Relaxed structures: ScAgSe2

In ScAgSe2, every Sc atom was replaced by Y or Sb. Each began in the structure of ScAgSe2, and the atoms and the lattice relaxed within its symmetry.

ScAgSe2 (R-3m), unstable to distortion according to a learned potential, relaxed in r2SCAN (our DFT code):
{"group": "R-3m", "cell": {"a": 3.93, "c": 19.749}, "sites": [["Ag", "3a", 0, 0, 0], ["Sc", "3b", 0, 0, 0.5], ["Se", "6c", 0, 0, 0.2434]]}

ScAgSe2 (R-3m), unstable to distortion according to a learned potential, relaxed in PBEsol (VASP):
{"group": "R-3m", "cell": {"a": 3.903, "c": 19.174}, "sites": [["Ag", "3a", 0, 0, 0], ["Sc", "3b", 0, 0, 0.5], ["Se", "6c", 0, 0, 0.2454]]}

ScAgSe2 (R-3m), unstable to distortion according to a learned potential, relaxed in rVV10 (our DFT code):
{"group": "R-3m", "cell": {"a": 3.972, "c": 19.904}, "sites": [["Ag", "3a", 0, 0, 0], ["Sc", "3b", 0, 0, 0.5], ["Se", "6c", 0, 0, 0.2433]]}

ScAgSe2 (R-3m), unstable to distortion according to a learned potential, relaxed in LAK (VASP):
{"group": "R-3m", "cell": {"a": 3.981, "c": 20.441}, "sites": [["Ag", "3a", 0, 0, 0], ["Sc", "3b", 0, 0, 0.5], ["Se", "6c", 0, 0, 0.2411]]}

YAgSe2 (R-3m), unstable to distortion according to a learned potential, relaxed in PBEsol (VASP):
{"group": "R-3m", "cell": {"a": 4.119, "c": 18.751}, "sites": [["Ag", "3a", 0, 0, 0], ["Se", "6c", 0, 0, 0.2506], ["Y", "3b", 0, 0, 0.5]]}

YAgSe2 (R-3m), unstable to distortion according to a learned potential, relaxed in rVV10 (our DFT code):
{"group": "R-3m", "cell": {"a": 4.193, "c": 19.512}, "sites": [["Ag", "3a", 0, 0, 0], ["Se", "6c", 0, 0, 0.2485], ["Y", "3b", 0, 0, 0.5]]}

YAgSe2 (R-3m), unstable to distortion according to a learned potential, relaxed in LAK (VASP):
{"group": "R-3m", "cell": {"a": 4.196, "c": 20.245}, "sites": [["Ag", "3a", 0, 0, 0], ["Se", "6c", 0, 0, 0.2457], ["Y", "3b", 0, 0, 0.5]]}

SbAgSe2 (R-3m), unstable to distortion according to a learned potential, relaxed in r2SCAN (our DFT code):
{"group": "R-3m", "cell": {"a": 4.099, "c": 19.669}, "sites": [["Ag", "3a", 0, 0, 0], ["Sb", "3b", 0, 0, 0.5], ["Se", "6c", 0, 0, 0.2517]]}

SbAgSe2 (R-3m), unstable to distortion according to a learned potential, relaxed in rVV10 (our DFT code):
{"group": "R-3m", "cell": {"a": 4.166, "c": 19.85}, "sites": [["Ag", "3a", 0, 0, 0], ["Sb", "3b", 0, 0, 0.5], ["Se", "6c", 0, 0, 0.2527]]}

SbAgSe2 (R-3m), unstable to distortion according to a learned potential, relaxed in LAK (VASP):
{"group": "R-3m", "cell": {"a": 4.18, "c": 20.449}, "sites": [["Ag", "3a", 0, 0, 0], ["Sb", "3b", 0, 0, 0.5], ["Se", "6c", 0, 0, 0.2491]]}

YAgSe2 (R-3m), held on the lattice of ScAgSe2, relaxed in r2SCAN (our DFT code):
{"group": "R-3m", "cell": {"a": 3.931, "c": 19.747}, "sites": [["Ag", "3a", 0, 0, 0], ["Se", "6c", 0, 0, 0.2498], ["Y", "3b", 0, 0, 0.5]]}

YAgSe2 (R-3m), held on the lattice of ScAgSe2, relaxed in PBEsol (VASP):
{"group": "R-3m", "cell": {"a": 3.904, "c": 19.171}, "sites": [["Ag", "3a", 0, 0, 0], ["Se", "6c", 0, 0, 0.2516], ["Y", "3b", 0, 0, 0.5]]}

YAgSe2 (R-3m), held on the lattice of ScAgSe2, relaxed in rVV10 (our DFT code):
{"group": "R-3m", "cell": {"a": 3.972, "c": 19.902}, "sites": [["Ag", "3a", 0, 0, 0], ["Se", "6c", 0, 0, 0.2497], ["Y", "3b", 0, 0, 0.5]]}

YAgSe2 (R-3m), held on the lattice of ScAgSe2, relaxed in LAK (VASP):
{"group": "R-3m", "cell": {"a": 3.981, "c": 20.44}, "sites": [["Ag", "3a", 0, 0, 0], ["Se", "6c", 0, 0, 0.2475], ["Y", "3b", 0, 0, 0.5]]}
